Relaxed structures from a DFT study of Ru on Be's site in BeO (P63mc)

They can include metastable forms and reference structures, such as a clean host or a free molecule. Learned potentials proposed many of the starting structures, and made any amorphous part.

A periodic cell (Be111O112Ru, charge -4), relaxed in r2SCAN:
224
Lattice="-1.3454 11.6517 -4.3705 -9.4179 6.991 4.3705 9.4179 -2.3303 8.741" pbc="T T T"
O -1.36 8.494 -2.684
O -2.696 10.864 -2.677
O -4.041 13.198 -2.712
O 0.03 10.742 -2.582
Be -1.329 10.084 -2.165
Be -2.668 12.43 -2.153
O -0.085 3.457 -0.626
O -1.4 5.522 -0.518
O -2.718 7.782 -0.512
O -0.003 7.779 -0.51
O -4.049 10.087 -0.52
O -1.366 10.08 -0.49
O 1.373 10.071 -0.484
O -5.381 12.42 -0.528
O -2.723 12.404 -0.479
O -6.712 14.732 -0.515
Be -1.376 3.938 0.011
Be -2.718 6.239 0.016
Be 0.015 6.201 -0.004
Be -4.059 8.545 0.018
Be -1.353 8.545 0.014
Be 1.353 8.537 0.017
Be -5.38 10.873 0.006
Be -2.695 10.866 0.021
Be 0.003 10.887 -0.008
Be 2.695 10.858 0.023
Be -6.722 13.195 0.017
Be -4.032 13.197 0.016
Be -8.088 15.531 0.005
Be -5.39 15.532 0.003
O -5.405 6.201 1.642
O -6.698 8.621 1.601
O -8.051 10.908 1.628
O -5.352 10.904 1.645
Be 1.368 0.738 1.681
O -4.03 3.872 1.66
O -1.358 3.906 1.672
O 1.361 3.888 1.698
O -2.714 6.218 1.669
O -0.002 6.21 1.663
O 2.704 6.218 1.666
O -4.055 8.54 1.665
O -1.355 8.527 1.671
O 1.35 8.525 1.672
O 4.052 8.542 1.66
O -0.002 10.839 1.687
O -2.692 10.859 1.673
O 2.684 10.859 1.669
O -9.422 13.196 1.664
O -6.712 13.203 1.662
O -4.033 13.215 1.663
O -1.357 13.19 1.654
O -8.058 15.495 1.671
O -5.38 15.532 1.656
O -0.036 1.603 1.944
Be -2.677 3.096 2.184
Be 0.009 3.109 2.237
Be 2.704 3.101 2.232
Be -4.068 5.432 2.193
Be -1.356 5.439 2.187
Be 1.355 5.425 2.174
Be 4.056 5.445 2.195
Be -5.449 7.76 2.211
Be -2.716 7.766 2.197
Be -0.002 7.754 2.189
Be 2.711 7.761 2.193
Be -6.702 10.149 2.22
Be -4.04 10.095 2.203
Be -1.345 10.089 2.196
Be 1.34 10.087 2.196
Be 4.041 10.095 2.201
Be -8.069 12.429 2.233
Be -5.367 12.44 2.204
Be -2.681 12.425 2.196
Be -0.001 12.419 2.167
Be -6.723 14.748 2.199
Be -9.42 14.751 2.202
Be -4.036 14.76 2.195
Be -8.071 17.058 2.225
O 6.469 9.979 3.731
O -2.693 3.102 3.841
O 5.375 3.075 3.845
O -6.727 5.385 3.83
O -4.052 5.433 3.84
O -1.359 5.447 3.839
O 1.345 5.445 3.842
O 4.028 5.425 3.846
O 5.348 7.714 3.843
O -5.41 7.773 3.84
O -2.705 7.764 3.841
O -0.006 7.76 3.84
O 2.685 7.756 3.842
O -4.015 10.097 3.848
O -1.345 10.085 3.847
O 1.335 10.082 3.846
O 3.976 10.086 3.843
O -6.591 10.237 3.827
O -2.696 12.411 3.834
O 0.012 12.415 3.829
O -8.044 12.508 3.844
O -5.342 12.474 3.849
O -4.032 14.767 3.837
O 4.064 0.745 3.873
O -0.004 3.149 3.9
O 2.695 3.114 3.878
O -6.709 14.771 3.853
O 1.364 0.752 3.987
Be 0.032 1.524 4.328
Be -8.189 6.279 4.296
Ru -8.93 8.336 4.255
Be 2.671 1.516 4.363
Be 5.379 1.533 4.386
Be -1.351 3.885 4.376
Be 1.346 3.884 4.385
Be 4.039 3.874 4.372
Be -5.459 6.224 4.369
Be -2.717 6.212 4.365
Be -0.003 6.206 4.366
Be 2.692 6.206 4.37
Be 5.385 6.2 4.371
Be -4.079 8.536 4.374
Be -1.358 8.537 4.369
Be 1.348 8.536 4.367
Be 4.053 8.532 4.362
Be 6.778 8.565 4.388
Be -8.083 10.629 4.403
Be -5.33 10.93 4.397
Be -2.686 10.87 4.384
Be -0.001 10.872 4.377
Be 2.681 10.86 4.38
Be 5.373 10.854 4.362
Be -6.723 13.205 4.376
Be -4.007 13.221 4.384
Be -1.331 13.199 4.426
Be 1.341 13.196 4.39
Be -5.366 15.534 4.383
Be -6.827 8.667 4.462
O 6.684 -0.754 5.989
O 2.711 1.537 6.031
O 5.37 1.555 6.033
O -1.366 3.889 6.007
O 1.352 3.878 6.023
O 4.054 3.888 6.008
O 6.708 3.882 6.031
O -5.382 6.198 6.035
O -2.699 6.208 6.011
O 0 6.205 6.012
O 2.692 6.204 6.022
O 5.378 6.206 6.033
O -4.017 8.522 6.026
O -1.344 8.524 6.009
O 1.357 8.525 6.009
O 4.044 8.527 6.024
O -2.709 10.814 6.028
O 0.014 10.811 6.022
O 2.711 10.827 6.032
O -5.355 10.897 6.05
O -1.375 12.997 6
O 1.417 13.062 6.034
O -4.022 13.204 6.029
O -2.662 15.549 5.975
O -6.591 8.588 6.143
Be -0.02 3.079 6.522
Be 2.718 3.081 6.52
Be -1.356 5.428 6.54
Be -2.689 7.758 6.549
Be 0.006 7.767 6.536
Be -0.018 12.401 6.546
Be 4.032 0.766 6.569
Be 6.724 0.782 6.555
Be 5.379 3.102 6.566
Be 8.056 3.121 6.576
Be -4.048 5.433 6.554
Be 1.346 5.418 6.562
Be 4.04 5.43 6.556
Be 6.718 5.43 6.571
Be -5.361 7.751 6.593
Be 2.7 7.759 6.552
Be 5.395 7.763 6.561
Be -4.041 10.072 6.562
Be -1.346 10.084 6.551
Be 1.354 10.079 6.558
Be 4.056 10.079 6.557
Be -2.678 12.392 6.563
Be 2.717 12.375 6.575
Be -3.973 14.762 6.574
Be -1.175 15.089 6.651
O -0.052 3.076 8.115
O 2.762 3.071 8.108
O 4.042 0.755 8.213
O 6.707 0.785 8.207
O 5.377 3.106 8.216
O -4.032 5.428 8.205
O -1.362 5.436 8.161
O 1.339 5.416 8.197
O 4.029 5.431 8.201
O -2.687 7.764 8.193
O 0.005 7.797 8.154
O 2.691 7.769 8.189
O -1.349 10.091 8.2
O 1.354 10.093 8.206
O -2.725 12.36 8.222
O 0.002 12.386 8.22
O -1.445 14.594 8.257
Be 1.351 3.763 8.645
Be 5.376 1.542 8.747
Be -1.319 3.876 8.73
Be 4.018 3.87 8.735
Be -2.693 6.212 8.735
Be -0.025 6.23 8.681
Be 2.678 6.205 8.731
Be -1.348 8.547 8.735
Be 1.35 8.547 8.741
Be -2.704 10.848 8.75
Be -1.372 13.145 8.748
Be 0.003 10.863 8.751
O 1.397 3.288 10.048
O -0.128 6.372 10.231
O -1.401 8.6 10.358
Be 2.653 3.019 10.889
Be -1.353 5.453 10.915
Be -0.032 7.843 10.947
Be 1.279 5.942 10.966
O 0.967 4.681 11.614

A periodic cell (Be111O112Ru, charge -3, atomic moments summing to 0.9 μB), relaxed in r2SCAN:
224
Lattice="-1.3454 11.6517 -4.3705 -9.4179 6.991 4.3705 9.4179 -2.3303 8.741" pbc="T T T"
O -1.347 8.531 -2.714
O -2.677 10.869 -2.661
O -4.068 13.205 -2.713
O 0.047 10.792 -2.648
Be -1.323 10.098 -2.154
Be -2.719 12.427 -2.116
O -0.059 3.497 -0.675
O -1.403 5.527 -0.532
O -2.703 7.792 -0.534
O 0 7.784 -0.527
O -4.047 10.093 -0.537
O -1.348 10.094 -0.502
O 1.366 10.086 -0.511
O -5.391 12.424 -0.533
O -6.708 14.722 -0.533
O -2.744 12.401 -0.447
Ru 0.215 1.42 0.019
Be -1.373 3.945 -0.014
Be 0.006 6.217 -0.008
Be -2.717 6.251 0.006
Be 1.352 8.547 0.005
Be -4.043 8.556 -0.001
Be -1.346 8.552 0.006
Be -5.376 10.876 -0.009
Be -2.701 10.864 0.019
Be 0.009 10.89 -0.002
Be 2.692 10.873 0.003
Be -6.727 13.193 0.004
Be -4.048 13.2 0.024
Be -8.057 15.52 0.007
Be -5.377 15.526 -0.004
O -5.389 6.213 1.645
O -6.674 8.583 1.56
O -4.019 8.556 1.641
O 4.027 8.558 1.644
O -8.051 10.885 1.612
O -5.361 10.888 1.637
O -4.045 3.885 1.651
O -1.364 3.915 1.657
O 1.35 3.912 1.697
O -2.705 6.23 1.659
O -0.003 6.223 1.656
O 2.701 6.224 1.662
O -1.342 8.542 1.658
O 1.344 8.543 1.659
O -2.687 10.868 1.672
O -0.005 10.864 1.673
O 2.672 10.881 1.653
O -9.422 13.195 1.658
O -6.721 13.198 1.653
O -4.044 13.214 1.671
O -1.354 13.209 1.661
O -8.058 15.5 1.667
O -5.38 15.53 1.651
Be 1.287 0.803 1.923
O -0.095 1.623 2.064
Be -2.687 3.102 2.182
Be -0.01 3.15 2.248
Be 2.688 3.098 2.209
Be -4.048 5.441 2.195
Be -1.355 5.45 2.185
Be 1.351 5.446 2.188
Be 4.04 5.432 2.191
Be -5.375 7.774 2.23
Be -2.694 7.776 2.195
Be 0.001 7.768 2.187
Be 2.697 7.773 2.195
Be -6.714 10.099 2.167
Be -4.034 10.096 2.192
Be -1.344 10.096 2.191
Be 1.335 10.099 2.188
Be 4.02 10.105 2.194
Be -8.068 12.419 2.215
Be -5.381 12.426 2.196
Be -2.689 12.431 2.181
Be -0.007 12.431 2.169
Be -6.723 14.747 2.193
Be -9.416 14.756 2.19
Be -4.044 14.761 2.197
Be -8.05 17.071 2.196
O -7.584 7.52 3.53
O 6.325 9.939 3.681
O -2.682 3.098 3.844
O 5.376 3.098 3.835
O -6.646 5.335 3.836
O -3.999 5.409 3.836
O -1.341 5.448 3.842
O 4.011 5.395 3.838
O 1.344 5.451 3.848
O -5.214 7.723 3.817
O 5.24 7.658 3.797
O -2.642 7.772 3.841
O 0.001 7.77 3.839
O 2.651 7.765 3.838
O -4.02 10.104 3.839
O -1.349 10.1 3.845
O 1.309 10.1 3.841
O 3.917 10.106 3.834
O -6.682 10.152 3.795
O -5.37 12.439 3.841
O -2.691 12.428 3.836
O -0.006 12.429 3.835
O -8.043 12.492 3.847
O -6.713 14.769 3.843
O -4.04 14.761 3.836
O 1.364 0.759 3.928
O 4.052 0.766 3.851
O 2.683 3.104 3.862
O -0.002 3.171 3.921
Be 0.013 1.545 4.324
Be -5.382 6.221 4.349
Be 4.051 8.528 4.342
Be 2.675 1.531 4.364
Be 5.376 1.549 4.369
Be -1.349 3.897 4.392
Be 1.348 3.897 4.393
Be 4.024 3.869 4.372
Be -2.688 6.218 4.365
Be 0.002 6.217 4.37
Be 2.693 6.216 4.362
Be 5.364 6.22 4.353
Be -8.18 6.336 4.407
Be -4.018 8.531 4.371
Be -1.334 8.546 4.373
Be 1.34 8.546 4.369
Be -6.995 8.664 4.45
Be -8.107 10.781 4.393
Be -5.376 10.873 4.368
Be -2.695 10.876 4.37
Be -0.015 10.881 4.37
Be 2.646 10.878 4.374
Be 5.305 10.853 4.355
Be -6.723 13.212 4.377
Be -4.036 13.207 4.376
Be -1.349 13.202 4.364
Be 1.336 13.209 4.375
Be -5.379 15.543 4.379
Be -2.692 15.527 4.368
Be 7.133 8.853 4.485
O 6.685 -0.751 5.971
O 2.693 1.559 6.039
O 5.367 1.563 6.021
O -1.36 3.894 6.038
O 1.352 3.893 6.041
O 4.035 3.883 6.022
O 6.713 3.89 6.015
O -5.364 6.204 6.028
O -2.684 6.215 6.02
O 0 6.217 6.022
O 2.693 6.217 6.017
O 5.38 6.207 6.017
O -4.006 8.547 6.03
O -1.334 8.545 6.023
O 1.342 8.545 6.019
O 4.037 8.548 6.012
O -5.379 10.876 6.024
O -2.691 10.867 6.021
O -0.006 10.869 6.022
O 2.671 10.873 6.026
O -4.036 13.188 6.009
O -1.35 13.18 6.006
O 1.34 13.187 6.017
O -2.695 15.504 5.982
O -6.648 8.559 6.084
Be 6.718 0.778 6.547
Be -0.007 3.102 6.543
Be -4.038 5.437 6.547
Be 4.045 5.439 6.545
Be 2.703 7.776 6.538
Be 5.396 7.77 6.523
Be 4.027 10.095 6.549
Be -1.35 14.749 6.545
Be 4.026 0.781 6.558
Be 2.695 3.104 6.556
Be 5.376 3.111 6.558
Be 8.058 3.113 6.564
Be -1.347 5.441 6.562
Be 1.349 5.442 6.557
Be 6.724 5.446 6.551
Be -5.366 7.76 6.552
Be -2.687 7.77 6.55
Be 0.004 7.768 6.558
Be -4.042 10.091 6.552
Be -1.349 10.099 6.555
Be 1.339 10.098 6.558
Be -2.697 12.425 6.556
Be -0.004 12.426 6.562
Be 2.685 12.426 6.562
Be -4.041 14.753 6.605
O 4.018 0.784 8.21
O 6.697 0.793 8.197
O -0.009 3.098 8.182
O 2.694 3.104 8.194
O 5.367 3.117 8.208
O -4.033 5.436 8.197
O -1.347 5.441 8.203
O 1.345 5.442 8.196
O 4.041 5.433 8.185
O -2.692 7.772 8.19
O -0.001 7.77 8.2
O 2.694 7.78 8.175
O -1.35 10.098 8.198
O 1.34 10.095 8.201
O -2.699 12.406 8.201
O 0.003 12.399 8.211
O -1.328 14.679 8.162
Be 5.37 1.558 8.741
Be 1.34 3.864 8.711
Be 4.025 3.889 8.749
Be -2.701 6.222 8.728
Be 2.711 6.229 8.706
Be -1.357 8.549 8.73
Be 1.352 8.545 8.732
Be -2.701 10.874 8.737
Be -0.003 10.867 8.749
Be -1.351 13.2 8.736
Be -0.004 6.216 8.751
O 1.338 3.829 10.309
O -1.385 8.564 10.348
O -0.004 6.215 10.386
Be 1.427 5.397 10.814
Be -1.409 5.404 10.919
Be -0.01 7.818 10.917
Be 2.683 3.102 10.965

A periodic cell (Be111O112Ru, charge -1, atomic moments summing to 2.7 μB), relaxed in r2SCAN:
224
Lattice="-1.3454 11.6517 -4.3705 -9.4179 6.991 4.3705 9.4179 -2.3303 8.741" pbc="T T T"
O -1.346 8.546 -2.719
O -2.698 10.869 -2.713
O 0.01 10.868 -2.712
O -4.045 13.202 -2.713
Be -1.344 10.108 -2.187
Be -2.706 12.42 -2.119
O 0 3.521 -0.677
O -1.389 5.522 -0.532
O -2.701 7.792 -0.533
O 0.003 7.791 -0.533
O -4.045 10.094 -0.532
O -1.346 10.106 -0.526
O 1.354 10.094 -0.53
O -5.389 12.424 -0.53
O -2.737 12.401 -0.455
O -6.711 14.737 -0.533
Ru 0.004 1.555 0.035
Be -1.353 3.951 -0.014
Be -2.708 6.247 0.005
Be 0.001 6.237 -0.008
Be -4.042 8.552 0.001
Be -1.346 8.555 0
Be 1.355 8.55 0.001
Be -5.381 10.876 0
Be -2.7 10.866 0.024
Be 0.009 10.866 0.024
Be -6.724 13.197 0.002
Be -4.047 13.201 0.024
Be -8.054 15.503 0.005
Be -5.373 15.528 -0.001
Be -9.363 17.826 -0.014
O -4.026 8.548 1.65
O -6.694 8.561 1.612
O -8.042 10.897 1.61
O 2.68 10.879 1.65
O -4.034 3.883 1.652
O -1.344 3.896 1.659
O 1.348 3.896 1.659
O -5.38 6.213 1.655
O -2.695 6.225 1.659
O 0.002 6.22 1.651
O 2.7 6.222 1.661
O -1.34 8.546 1.654
O 1.35 8.546 1.655
O 4.039 8.549 1.656
O -5.371 10.882 1.651
O -2.689 10.865 1.671
O -0.002 10.865 1.67
O -9.418 13.208 1.653
O -6.719 13.213 1.651
O -4.043 13.212 1.67
O -1.345 13.204 1.656
O -8.066 15.526 1.659
O -5.379 15.539 1.65
O 0.001 1.554 2.099
Be -2.68 3.103 2.184
Be 2.682 3.099 2.183
Be -4.032 5.436 2.188
Be -1.346 5.442 2.186
Be 1.349 5.442 2.188
Be 4.035 5.429 2.187
Be -5.367 7.771 2.191
Be -2.686 7.773 2.189
Be 0.004 7.769 2.185
Be 2.695 7.771 2.192
Be -6.724 10.101 2.174
Be -4.035 10.098 2.192
Be -1.345 10.095 2.197
Be 1.342 10.099 2.193
Be 4.025 10.105 2.191
Be -8.063 12.44 2.192
Be -5.381 12.431 2.193
Be -2.688 12.43 2.183
Be -0.001 12.43 2.183
Be -9.417 14.763 2.187
Be -6.72 14.762 2.191
Be -4.039 14.763 2.193
Be -8.069 17.086 2.187
Be 1.362 0.767 2.252
Be 0.001 3.125 2.252
O -7.716 7.563 3.693
O 6.373 9.892 3.692
O 4.049 0.777 3.84
O -2.683 3.103 3.845
O 2.686 3.099 3.844
O 5.381 3.104 3.836
O -6.677 5.356 3.839
O -4.017 5.427 3.837
O -1.345 5.448 3.841
O 1.349 5.445 3.844
O 4.025 5.412 3.838
O 5.335 7.688 3.836
O -5.288 7.766 3.839
O -2.664 7.774 3.84
O 0.004 7.769 3.837
O 2.678 7.762 3.839
O -6.72 10.104 3.824
O -4.028 10.104 3.841
O -1.348 10.098 3.846
O 1.322 10.099 3.841
O 3.944 10.099 3.838
O -5.373 12.432 3.841
O -2.687 12.43 3.838
O -0.001 12.43 3.838
O -8.025 12.515 3.841
O -6.707 14.781 3.841
O -4.039 14.758 3.836
O 1.394 0.748 3.915
O 0.002 3.162 3.916
Be 0.002 1.553 4.347
Be 4.038 -0.774 4.371
Be 2.704 1.548 4.395
Be 5.386 1.553 4.371
Be -1.347 3.898 4.393
Be 1.351 3.896 4.395
Be 4.029 3.871 4.37
Be -5.364 6.204 4.362
Be -2.683 6.219 4.37
Be 0.002 6.215 4.372
Be 2.691 6.212 4.371
Be 5.367 6.183 4.373
Be -6.667 8.52 4.356
Be -4.002 8.548 4.374
Be -1.333 8.546 4.375
Be 1.342 8.546 4.371
Be 4.024 8.538 4.362
Be 6.678 8.504 4.355
Be -8.065 10.943 4.356
Be -5.382 10.874 4.369
Be -2.691 10.879 4.373
Be -0.008 10.878 4.372
Be 2.658 10.877 4.378
Be 5.324 10.85 4.355
Be -6.704 13.236 4.379
Be -4.032 13.204 4.371
Be -1.344 13.207 4.369
Be -5.371 15.549 4.376
Be -2.688 15.528 4.357
O 6.697 -0.759 5.982
O 2.699 1.558 6.041
O 5.376 1.561 6.022
O -1.353 3.893 6.039
O 1.357 3.893 6.041
O 4.036 3.882 6.021
O 6.72 3.893 6.018
O -5.377 6.213 6.02
O -2.688 6.219 6.022
O 0.003 6.216 6.024
O 2.693 6.215 6.023
O 5.377 6.208 6.025
O -6.716 8.538 6.029
O -4.026 8.548 6.025
O -1.338 8.546 6.024
O 1.345 8.545 6.021
O 4.036 8.544 6.016
O -5.383 10.87 6.021
O -2.692 10.874 6.022
O -0.003 10.875 6.022
O 2.683 10.873 6.028
O -4.038 13.192 6.018
O -1.344 13.193 6.019
O 1.35 13.194 6.019
O -2.692 15.5 5.981
Be 6.728 0.78 6.545
Be 0.002 3.104 6.547
Be 2.695 7.77 6.548
Be -1.345 14.756 6.544
Be 4.038 0.779 6.563
Be 2.697 3.108 6.565
Be 5.381 3.111 6.558
Be 8.064 3.119 6.561
Be -4.035 5.439 6.551
Be -1.344 5.442 6.563
Be 1.348 5.442 6.565
Be 4.038 5.433 6.555
Be 6.724 5.444 6.557
Be -5.376 7.768 6.556
Be -2.688 7.772 6.553
Be 0.003 7.767 6.56
Be 5.38 7.766 6.555
Be -4.037 10.097 6.556
Be -1.346 10.101 6.554
Be 1.342 10.1 6.556
Be 4.035 10.097 6.557
Be -2.69 12.426 6.557
Be 0.002 12.426 6.557
Be 2.695 12.423 6.558
Be -4.038 14.744 6.56
O 4.031 0.78 8.212
O 6.72 0.783 8.195
O 0.001 3.103 8.191
O 2.694 3.107 8.207
O 5.374 3.116 8.21
O -4.035 5.442 8.198
O -1.341 5.443 8.209
O 1.345 5.442 8.211
O 4.038 5.435 8.201
O -2.69 7.773 8.191
O 0.003 7.768 8.207
O 2.697 7.771 8.189
O -1.347 10.101 8.199
O 1.343 10.102 8.2
O -2.691 12.417 8.207
O 0.002 12.417 8.209
O -1.342 14.748 8.195
Be 2.691 1.555 8.743
Be 5.383 1.556 8.74
Be 1.344 3.876 8.73
Be 4.032 3.886 8.745
Be -2.696 6.224 8.729
Be 2.7 6.221 8.73
Be -1.351 8.55 8.729
Be 1.357 8.55 8.727
Be -2.691 10.873 8.741
Be -0.003 10.871 8.743
Be -1.344 13.204 8.738
Be 0.002 6.217 8.764
O 1.348 3.848 10.354
O 0.002 6.216 10.421
O -1.373 8.566 10.353
Be 2.696 3.093 10.932
Be -1.405 5.402 10.897
Be 1.409 5.402 10.899
Be 0.002 7.841 10.899

A periodic cell (Be111O112Ru, charge +1, atomic moments summing to 0.9 μB), relaxed in r2SCAN:
224
Lattice="-1.3454 11.6517 -4.3705 -9.4179 6.991 4.3705 9.4179 -2.3303 8.741" pbc="T T T"
O -1.346 8.543 -2.719
O -2.701 10.855 -2.714
O -0.001 10.87 -2.719
O -4.045 13.192 -2.722
Be -1.348 10.09 -2.175
Be -2.716 12.405 -2.155
O 0.067 3.51 -0.613
O -1.368 5.515 -0.533
O -2.699 7.787 -0.531
O 0.003 7.796 -0.532
O -4.04 10.098 -0.53
O -1.348 10.104 -0.532
O 1.346 10.106 -0.534
O -5.38 12.426 -0.535
O -2.698 12.422 -0.524
O -6.715 14.752 -0.538
Ru -0.106 1.615 -0.274
Be -1.371 4.019 0.027
Be -2.707 6.253 0.009
Be 0.014 6.262 0.004
Be -4.038 8.551 0.004
Be -1.346 8.556 0.006
Be 1.353 8.559 0.004
Be -5.376 10.877 0.003
Be -2.693 10.871 0.01
Be -0.002 10.873 0.007
Be -6.718 13.207 -0.002
Be -4.037 13.205 0.007
Be -1.346 13.203 0.006
Be -8.056 15.512 0.004
Be -9.383 17.777 0.023
O -4.026 3.878 1.648
O -6.709 8.552 1.64
O -8.036 10.909 1.622
O 2.677 10.875 1.649
O -6.709 13.223 1.645
O -5.372 15.541 1.648
O -0.014 1.561 1.744
O -1.339 3.899 1.651
O 1.357 3.9 1.66
O -5.378 6.211 1.656
O -2.69 6.222 1.659
O 0.005 6.223 1.655
O 2.7 6.221 1.662
O -4.028 8.548 1.653
O -1.343 8.548 1.655
O 1.346 8.548 1.656
O 4.037 8.541 1.657
O -5.372 10.88 1.653
O -2.689 10.875 1.655
O -0.004 10.875 1.653
O -9.412 13.213 1.655
O -4.03 13.208 1.651
O -1.343 13.204 1.65
O -8.066 15.536 1.653
Be 1.362 0.765 2.208
Be -2.687 3.105 2.189
Be 0.007 3.139 2.217
Be 2.697 3.108 2.198
Be -4.028 5.437 2.189
Be 4.034 5.425 2.191
Be -1.341 5.459 2.201
Be 1.351 5.456 2.202
Be -5.354 7.767 2.185
Be -2.683 7.775 2.193
Be 0.001 7.776 2.193
Be 2.685 7.767 2.193
Be -6.71 10.112 2.18
Be -4.029 10.101 2.189
Be -1.346 10.1 2.191
Be 1.334 10.098 2.188
Be 3.997 10.091 2.181
Be -5.371 12.436 2.186
Be -2.687 12.428 2.186
Be 0 12.426 2.187
Be -8.044 12.473 2.184
Be -9.413 14.769 2.189
Be -6.713 14.772 2.187
Be -4.034 14.759 2.185
Be -8.063 17.085 2.193
O 1.348 0.773 3.844
O 4.039 0.777 3.841
O -2.684 3.104 3.833
O 2.686 3.098 3.843
O 5.383 3.099 3.841
O -6.703 5.403 3.837
O -4.024 5.433 3.837
O -1.343 5.438 3.845
O 1.34 5.434 3.848
O 4.018 5.404 3.843
O -7.868 7.648 3.786
O 5.326 7.674 3.837
O -5.34 7.765 3.838
O -2.679 7.768 3.843
O -0.003 7.765 3.845
O 2.67 7.752 3.844
O 6.416 9.839 3.757
O -6.723 10.108 3.838
O -4.03 10.099 3.84
O -1.347 10.097 3.841
O 1.324 10.095 3.84
O 3.959 10.08 3.835
O -5.37 12.435 3.837
O -2.684 12.426 3.837
O 0.005 12.426 3.837
O -8.02 12.525 3.839
O -6.709 14.789 3.838
O -4.034 14.757 3.832
O 0.001 3.114 3.851
Be 4.033 -0.774 4.37
Be 2.692 1.55 4.38
Be 5.382 1.553 4.375
Be -4.029 3.882 4.371
Be -1.345 3.887 4.381
Be 1.348 3.883 4.383
Be 4.032 3.865 4.378
Be -5.362 6.204 4.374
Be -2.684 6.216 4.376
Be 0 6.215 4.379
Be 2.683 6.2 4.378
Be 5.356 6.158 4.378
Be 6.656 8.396 4.398
Be -4.009 8.547 4.377
Be -1.341 8.545 4.376
Be 1.335 8.541 4.376
Be 4.004 8.509 4.372
Be -6.634 8.558 4.395
Be 5.254 10.829 4.395
Be -5.359 10.885 4.374
Be -2.686 10.874 4.373
Be -0.009 10.873 4.373
Be 2.65 10.87 4.376
Be -7.98 11.012 4.401
Be -4.027 13.2 4.368
Be -1.34 13.196 4.369
Be 1.348 13.201 4.37
Be -6.69 13.255 4.379
Be -5.372 15.546 4.371
Be -2.688 15.509 4.353
O 6.698 -0.779 6.005
O 2.693 1.55 6.027
O 5.389 1.547 6.034
O -1.342 3.888 6.03
O 1.349 3.885 6.034
O 4.036 3.873 6.029
O 6.721 3.891 6.021
O -5.379 6.214 6.022
O -2.683 6.214 6.03
O 0.001 6.213 6.037
O 2.686 6.205 6.032
O 5.373 6.2 6.028
O -6.724 8.543 6.024
O -4.03 8.542 6.026
O -1.339 8.542 6.031
O 1.341 8.54 6.031
O 4.031 8.536 6.021
O -5.38 10.867 6.024
O -2.689 10.868 6.024
O 0 10.872 6.023
O 2.686 10.87 6.024
O -4.038 13.183 6.018
O -1.341 13.194 6.024
O 1.352 13.194 6.02
O -2.699 15.488 5.992
Be 6.734 0.773 6.546
Be -1.346 14.736 6.548
Be 4.036 0.774 6.558
Be 0.003 3.102 6.554
Be 2.694 3.1 6.56
Be 5.382 3.105 6.559
Be 8.062 3.146 6.552
Be -4.031 5.438 6.555
Be -1.342 5.437 6.561
Be 1.343 5.434 6.564
Be 4.033 5.425 6.562
Be 6.722 5.441 6.56
Be 5.365 7.75 6.567
Be -5.369 7.764 6.565
Be -2.686 7.768 6.557
Be 0 7.766 6.561
Be 2.688 7.76 6.555
Be -4.032 10.094 6.56
Be -1.343 10.098 6.556
Be 1.341 10.097 6.556
Be 4.02 10.084 6.565
Be -2.69 12.415 6.556
Be 0.004 12.419 6.556
Be 2.695 12.42 6.556
Be -4.059 14.714 6.554
O 6.789 0.742 8.213
O 4.046 0.773 8.211
O 0.006 3.098 8.201
O 2.695 3.103 8.21
O 5.389 3.101 8.213
O -4.033 5.443 8.205
O -1.336 5.44 8.238
O 1.335 5.442 8.243
O 4.036 5.431 8.211
O -2.689 7.77 8.207
O 0.003 7.76 8.239
O 2.698 7.767 8.202
O -1.341 10.099 8.206
O 1.35 10.102 8.203
O -2.691 12.414 8.209
O 0.006 12.422 8.208
O -1.35 14.747 8.207
Be 5.381 1.554 8.749
Be 1.347 3.865 8.732
Be 4.037 3.879 8.745
Be -2.705 6.223 8.728
Be -0.005 6.218 8.723
Be 2.705 6.22 8.733
Be -1.356 8.557 8.729
Be 1.368 8.558 8.724
Be -2.692 10.869 8.741
Be 0.005 10.873 8.741
Be -1.343 13.178 8.743
O 1.35 3.861 10.381
O -1.358 8.573 10.376
O -0.019 6.226 10.582
Be 2.707 3.082 10.925
Be -1.47 5.342 10.864
Be 1.431 5.386 10.875
Be 0.02 7.924 10.865
